Relaxed structures: Ru6Pt

The amount of Ni in Ru6Pt was varied, by putting it in place of one Pt atom in cells of 56 and 28 atoms. In each cell the atoms and the lattice relaxed.

Ru6Pt (P-3m1), relaxed in PBEsol:
{"group": "P-3m1", "cell": {"a": 2.699, "c": 30.129}, "sites": [["Pt", "2d", "1/3", "2/3", 0.6795], ["Ru", "2d", "1/3", "2/3", 0.1059], ["Ru", "2d", "1/3", "2/3", 0.2451], ["Ru", "2d", "1/3", "2/3", 0.3958], ["Ru", "2d", "1/3", "2/3", 0.5352], ["Ru", "2d", "1/3", "2/3", 0.8236], ["Ru", "2d", "1/3", "2/3", 0.9649]]}

Ru6Pt (P-3m1), relaxed in HSE06:
{"group": "P-3m1", "cell": {"a": 2.695, "c": 29.992}, "sites": [["Pt", "2d", "1/3", "2/3", 0.6795], ["Ru", "2d", "1/3", "2/3", 0.1058], ["Ru", "2d", "1/3", "2/3", 0.2445], ["Ru", "2d", "1/3", "2/3", 0.3962], ["Ru", "2d", "1/3", "2/3", 0.5349], ["Ru", "2d", "1/3", "2/3", 0.8238], ["Ru", "2d", "1/3", "2/3", 0.9651]]}

Ni substituting for Pt in Ru6Pt (P-3m1), 12.5% Ni, relaxed in r2SCAN:
{"group": "P3m1", "cell": {"a": 5.415, "c": 30.174}, "sites": [["Ni", "1a", 0, 0, 0.6796], ["Pt", "1c", "2/3", "1/3", 0.3209], ["Pt", "3d", 0.1666, 0.3333, 0.321], ["Pt", "3d", 0.5004, 0.0008, 0.6796], ["Ru", "1a", 0, 0, 0.1055], ["Ru", "1a", 0, 0, 0.2449], ["Ru", "1a", 0, 0, 0.3969], ["Ru", "1a", 0, 0, 0.5366], ["Ru", "1a", 0, 0, 0.8224], ["Ru", "1a", 0, 0, 0.964], ["Ru", "1c", "2/3", "1/3", 0.0344], ["Ru", "1c", "2/3", "1/3", 0.1762], ["Ru", "1c", "2/3", "1/3", 0.4661], ["Ru", "1c", "2/3", "1/3", 0.6055], ["Ru", "1c", "2/3", "1/3", 0.7538], ["Ru", "1c", "2/3", "1/3", 0.8929], ["Ru", "3d", 0.0001, 0.5, 0.2449], ["Ru", "3d", 0.0003, 0.5001, 0.8224], ["Ru", "3d", 0.0004, 0.5002, 0.5365], ["Ru", "3d", 0.1645, 0.3289, 0.6059], ["Ru", "3d", 0.1646, 0.3291, 0.7534], ["Ru", "3d", 0.1665, 0.3331, 0.4659], ["Ru", "3d", 0.1666, 0.3332, 0.1762], ["Ru", "3d", 0.1666, 0.3332, 0.0345], ["Ru", "3d", 0.1667, 0.3333, 0.8932], ["Ru", "3d", 0.5, 0, 0.1055], ["Ru", "3d", 0.5001, 0.0003, 0.9642], ["Ru", "3d", 0.5003, 0.0006, 0.3969]]}

Ni substituting for Pt in Ru6Pt (P-3m1), 12.5% Ni, relaxed in PBEsol:
{"group": "P3m1", "cell": {"a": 5.39, "c": 30.046}, "sites": [["Ni", "1a", 0, 0, 0.6795], ["Pt", "1c", "2/3", "1/3", 0.321], ["Pt", "3d", 0.1666, 0.3333, 0.321], ["Pt", "3d", 0.5004, 0.0007, 0.6795], ["Ru", "1a", 0, 0, 0.1056], ["Ru", "1a", 0, 0, 0.2453], ["Ru", "1a", 0, 0, 0.3967], ["Ru", "1a", 0, 0, 0.5366], ["Ru", "1a", 0, 0, 0.8223], ["Ru", "1a", 0, 0, 0.964], ["Ru", "1c", "2/3", "1/3", 0.0345], ["Ru", "1c", "2/3", "1/3", 0.1763], ["Ru", "1c", "2/3", "1/3", 0.466], ["Ru", "1c", "2/3", "1/3", 0.6056], ["Ru", "1c", "2/3", "1/3", 0.7535], ["Ru", "1c", "2/3", "1/3", 0.8929], ["Ru", "3d", 0, 0.5, 0.2453], ["Ru", "3d", 0.0003, 0.5002, 0.8224], ["Ru", "3d", 0.0004, 0.5002, 0.5365], ["Ru", "3d", 0.1646, 0.3292, 0.606], ["Ru", "3d", 0.1647, 0.3293, 0.7532], ["Ru", "3d", 0.1666, 0.3331, 0.4658], ["Ru", "3d", 0.1666, 0.3332, 0.1763], ["Ru", "3d", 0.1666, 0.3333, 0.0346], ["Ru", "3d", 0.1667, 0.3333, 0.8932], ["Ru", "3d", 0.5, 0, 0.1056], ["Ru", "3d", 0.5001, 0.0003, 0.9642], ["Ru", "3d", 0.5003, 0.0005, 0.3966]]}

Ni substituting for Pt in Ru6Pt (P-3m1), 12.5% Ni, relaxed in HSE06:
{"group": "P3m1", "cell": {"a": 5.379, "c": 29.968}, "sites": [["Ni", "1a", 0, 0, 0.6795], ["Pt", "1c", "2/3", "1/3", 0.3209], ["Pt", "3d", 0.1667, 0.3333, 0.321], ["Pt", "3d", 0.5003, 0.0007, 0.6797], ["Ru", "1a", 0, 0, 0.1053], ["Ru", "1a", 0, 0, 0.2442], ["Ru", "1a", 0, 0, 0.3975], ["Ru", "1a", 0, 0, 0.5365], ["Ru", "1a", 0, 0, 0.8226], ["Ru", "1a", 0, 0, 0.9641], ["Ru", "1c", "2/3", "1/3", 0.0342], ["Ru", "1c", "2/3", "1/3", 0.1759], ["Ru", "1c", "2/3", "1/3", 0.4665], ["Ru", "1c", "2/3", "1/3", 0.6053], ["Ru", "1c", "2/3", "1/3", 0.7542], ["Ru", "1c", "2/3", "1/3", 0.8929], ["Ru", "3d", 0.0002, 0.5001, 0.8226], ["Ru", "3d", 0.0002, 0.5001, 0.2443], ["Ru", "3d", 0.1643, 0.3286, 0.6056], ["Ru", "3d", 0.1644, 0.3288, 0.7539], ["Ru", "3d", 0.1665, 0.333, 0.4663], ["Ru", "3d", 0.1666, 0.3333, 0.0343], ["Ru", "3d", 0.1666, 0.3333, 0.1759], ["Ru", "3d", 0.1667, 0.3335, 0.8932], ["Ru", "3d", 0.5, 0, 0.1054], ["Ru", "3d", 0.5001, 0.0001, 0.5364], ["Ru", "3d", 0.5002, 0.0004, 0.9642], ["Ru", "3d", 0.5006, 0.0012, 0.3975]]}

Ni substituting for Pt in Ru6Pt (P-3m1), 25% Ni, relaxed in r2SCAN:
28
Lattice="2.7071 0 0 -1.3536 2.3444 0 0 0 60.0443" pbc="T T T"
Ru 1.354 0.781 1.143
Ru 0 1.563 3.285
Ru 1.354 0.781 5.416
Ru 0 1.563 7.491
Pt 1.354 0.781 9.783
Ru 0 1.563 12.071
Ru 1.354 0.781 14.151
Ru 0 1.563 16.287
Ru 1.354 0.781 18.385
Ni 0 1.563 20.403
Ru 1.354 0.781 22.425
Ru 0 1.563 24.513
Ru 1.354 0.781 26.65
Ru 0 1.563 28.791
Ru 1.354 0.781 30.909
Ru 0 1.563 33.054
Ru 1.354 0.781 35.186
Ru 0 1.563 37.258
Pt 1.354 0.781 39.55
Ru 0 1.563 41.84
Ru 1.354 0.781 43.922
Ru 0 1.563 46.052
Ru 1.354 0.781 48.134
Pt 0 1.563 50.424
Ru 1.354 0.781 52.717
Ru 0 1.563 54.791
Ru 1.354 0.781 56.922
Ru 0 1.563 59.066

Ni substituting for Pt in Ru6Pt (P-3m1), 25% Ni, relaxed in PBEsol:
28
Lattice="2.6947 0 0 -1.3474 2.3337 0 0 0 59.7992" pbc="T T T"
Ru 1.347 0.778 1.135
Ru 0 1.556 3.269
Ru 1.347 0.778 5.392
Ru 0 1.556 7.465
Pt 1.347 0.778 9.737
Ru 0 1.556 12.007
Ru 1.347 0.778 14.085
Ru 0 1.556 16.211
Ru 1.347 0.778 18.302
Ni 0 1.556 20.318
Ru 1.347 0.778 22.337
Ru 0 1.556 24.419
Ru 1.347 0.778 26.547
Ru 0 1.556 28.68
Ru 1.347 0.778 30.793
Ru 0 1.556 32.928
Ru 1.347 0.778 35.052
Ru 0 1.556 37.122
Pt 1.347 0.778 39.395
Ru 0 1.556 41.666
Ru 1.347 0.778 43.745
Ru 0 1.556 45.866
Ru 1.347 0.778 47.946
Pt 0 1.556 50.217
Ru 1.347 0.778 52.49
Ru 0 1.556 54.561
Ru 1.347 0.778 56.685
Ru 0 1.556 58.82

Ni substituting for Pt in Ru6Pt (P-3m1), 25% Ni, relaxed in HSE06:
28
Lattice="2.6899 0 0 -1.345 2.3295 0 0 0 59.5724" pbc="T T T"
Ru 1.345 0.777 1.127
Ru 0 1.553 3.258
Ru 1.345 0.777 5.374
Ru 0 1.553 7.424
Pt 1.345 0.777 9.705
Ru 0 1.553 11.977
Ru 1.345 0.777 14.037
Ru 0 1.553 16.152
Ru 1.345 0.777 18.231
Ni 0 1.553 20.241
Ru 1.345 0.777 22.265
Ru 0 1.553 24.321
Ru 1.345 0.777 26.451
Ru 0 1.553 28.572
Ru 1.345 0.777 30.661
Ru 0 1.553 32.799
Ru 1.345 0.777 34.915
Ru 0 1.553 36.96
Pt 1.345 0.777 39.242
Ru 0 1.553 41.517
Ru 1.345 0.777 43.583
Ru 0 1.553 45.684
Ru 1.345 0.777 47.75
Pt 0 1.553 50.025
Ru 1.345 0.777 52.309
Ru 0 1.553 54.358
Ru 1.345 0.777 56.473
Ru 0 1.553 58.606
